Relaxed structures: GaSc5N6

Biaxial strain was applied to GaSc5N6 in the (001) plane. Positive strain is tensile. Indices refer to the conventional cell of the ordered crystal (Amm2). On the hexagonal axes of the simpler crystal in which Sc and Ga aren't told apart, (001) is of the type {10-10}. The atoms and the rest of the lattice relaxed, so that the only stress is the imposed one.

GaSc5N6 (Amm2), -0.5% biaxial strain in the (001) plane, relaxed in r2SCAN (VASP):
{"group": "Pm", "cell": {"a": 3.624, "b": 4.474, "c": 9.809, "beta": 100.64}, "sites": [["Ga", "1a", 0.1129, 0, 0.225], ["N", "1a", 0.2165, 0, 0.4337], ["N", "1a", 0.5606, 0, 0.1206], ["N", "1a", 0.8883, 0, 0.7765], ["N", "1b", 0.1115, 0.5, 0.2223], ["N", "1b", 0.4464, 0.5, 0.8928], ["N", "1b", 0.7763, 0.5, 0.5535], ["Sc", "1a", 0.4472, 0, 0.8943], ["Sc", "1a", 0.7757, 0, 0.5521], ["Sc", "1b", 0.2179, 0.5, 0.4367], ["Sc", "1b", 0.5586, 0.5, 0.1166], ["Sc", "1b", 0.8881, 0.5, 0.7761]]}

GaSc5N6 (Amm2), -0.5% biaxial strain in the (001) plane, relaxed in PBEsol (VASP):
{"group": "Pm", "cell": {"a": 3.6, "b": 4.442, "c": 9.756, "beta": 100.64}, "sites": [["Ga", "1a", 0.1126, 0, 0.2249], ["N", "1a", 0.2174, 0, 0.4345], ["N", "1a", 0.5597, 0, 0.1194], ["N", "1a", 0.888, 0, 0.7765], ["N", "1b", 0.1113, 0.5, 0.2225], ["N", "1b", 0.4462, 0.5, 0.8927], ["N", "1b", 0.777, 0.5, 0.5537], ["Sc", "1a", 0.4469, 0, 0.8941], ["Sc", "1a", 0.7764, 0, 0.5527], ["Sc", "1b", 0.2186, 0.5, 0.437], ["Sc", "1b", 0.5581, 0.5, 0.1163], ["Sc", "1b", 0.8878, 0.5, 0.7759]]}

GaSc5N6 (Amm2), -1% biaxial strain in the (001) plane, relaxed in r2SCAN (VASP):
{"group": "Pm", "cell": {"a": 3.606, "b": 4.452, "c": 9.857, "beta": 100.54}, "sites": [["Ga", "1a", 0.1127, 0, 0.2252], ["N", "1a", 0.2164, 0, 0.4333], ["N", "1a", 0.5601, 0, 0.1201], ["N", "1a", 0.8883, 0, 0.7761], ["N", "1b", 0.1114, 0.5, 0.2228], ["N", "1b", 0.4469, 0.5, 0.8932], ["N", "1b", 0.7767, 0.5, 0.5539], ["Sc", "1a", 0.4476, 0, 0.8947], ["Sc", "1a", 0.7761, 0, 0.5526], ["Sc", "1b", 0.2178, 0.5, 0.4362], ["Sc", "1b", 0.5581, 0.5, 0.1162], ["Sc", "1b", 0.8881, 0.5, 0.7756]]}

GaSc5N6 (Amm2), -1% biaxial strain in the (001) plane, relaxed in PBEsol (VASP):
{"group": "Pm", "cell": {"a": 3.582, "b": 4.42, "c": 9.804, "beta": 100.53}, "sites": [["Ga", "1a", 0.1126, 0, 0.2252], ["N", "1a", 0.2171, 0, 0.4341], ["N", "1a", 0.5595, 0, 0.1189], ["N", "1a", 0.8879, 0, 0.7761], ["N", "1b", 0.1115, 0.5, 0.223], ["N", "1b", 0.4465, 0.5, 0.8931], ["N", "1b", 0.7771, 0.5, 0.5541], ["Sc", "1a", 0.4472, 0, 0.8945], ["Sc", "1a", 0.7767, 0, 0.5532], ["Sc", "1b", 0.2183, 0.5, 0.4365], ["Sc", "1b", 0.5579, 0.5, 0.1159], ["Sc", "1b", 0.8876, 0.5, 0.7755]]}

GaSc5N6 (Amm2), -1.5% biaxial strain in the (001) plane, relaxed in r2SCAN (VASP):
{"group": "Amm2", "cell": {"a": 4.429, "b": 3.587, "c": 19.481}, "sites": [["Ga", "2a", 0, 0, 0.8873], ["N", "2a", 0, 0, 0.1121], ["N", "2a", 0, 0, 0.4401], ["N", "2a", 0, 0, 0.7836], ["N", "2b", 0.5, 0, 0.2228], ["N", "2b", 0.5, 0, 0.5532], ["N", "2b", 0.5, 0, 0.8883], ["Sc", "2a", 0, 0, 0.2235], ["Sc", "2a", 0, 0, 0.5525], ["Sc", "2b", 0.5, 0, 0.1124], ["Sc", "2b", 0.5, 0, 0.4421], ["Sc", "2b", 0.5, 0, 0.7822]]}

GaSc5N6 (Amm2), -1.5% biaxial strain in the (001) plane, relaxed in PBEsol (VASP):
{"group": "Amm2", "cell": {"a": 4.398, "b": 3.564, "c": 19.377}, "sites": [["Ga", "2a", 0, 0, 0.8873], ["N", "2a", 0, 0, 0.1121], ["N", "2a", 0, 0, 0.4407], ["N", "2a", 0, 0, 0.7831], ["N", "2b", 0.5, 0, 0.2227], ["N", "2b", 0.5, 0, 0.5532], ["N", "2b", 0.5, 0, 0.8882], ["Sc", "2a", 0, 0, 0.2232], ["Sc", "2a", 0, 0, 0.5525], ["Sc", "2b", 0.5, 0, 0.1125], ["Sc", "2b", 0.5, 0, 0.4422], ["Sc", "2b", 0.5, 0, 0.782]]}

GaSc5N6 (Amm2), -1.5% biaxial strain in the (001) plane, other dimensions held, relaxed in r2SCAN (VASP):
{"group": "Pm", "cell": {"a": 3.587, "b": 4.429, "c": 9.75, "beta": 100.6}, "sites": [["Ga", "1a", 0.1123, 0, 0.2246], ["N", "1a", 0.2165, 0, 0.4333], ["N", "1a", 0.5602, 0, 0.1205], ["N", "1a", 0.8883, 0, 0.7764], ["N", "1b", 0.1112, 0.5, 0.2224], ["N", "1b", 0.4467, 0.5, 0.8931], ["N", "1b", 0.7768, 0.5, 0.5539], ["Sc", "1a", 0.4475, 0, 0.8947], ["Sc", "1a", 0.7761, 0, 0.5524], ["Sc", "1b", 0.2181, 0.5, 0.4365], ["Sc", "1b", 0.5581, 0.5, 0.1163], ["Sc", "1b", 0.8881, 0.5, 0.7758]]}

GaSc5N6 (Amm2), -1.5% biaxial strain in the (001) plane, other dimensions held, relaxed in PBEsol (VASP):
{"group": "Pm", "cell": {"a": 3.564, "b": 4.398, "c": 9.703, "beta": 100.59}, "sites": [["Ga", "1a", 0.1123, 0, 0.2248], ["N", "1a", 0.2171, 0, 0.4341], ["N", "1a", 0.5595, 0, 0.1193], ["N", "1a", 0.8883, 0, 0.7763], ["N", "1b", 0.1112, 0.5, 0.2226], ["N", "1b", 0.4466, 0.5, 0.893], ["N", "1b", 0.777, 0.5, 0.554], ["Sc", "1a", 0.4474, 0, 0.8945], ["Sc", "1a", 0.7765, 0, 0.553], ["Sc", "1b", 0.2183, 0.5, 0.4367], ["Sc", "1b", 0.5578, 0.5, 0.1159], ["Sc", "1b", 0.8879, 0.5, 0.7757]]}
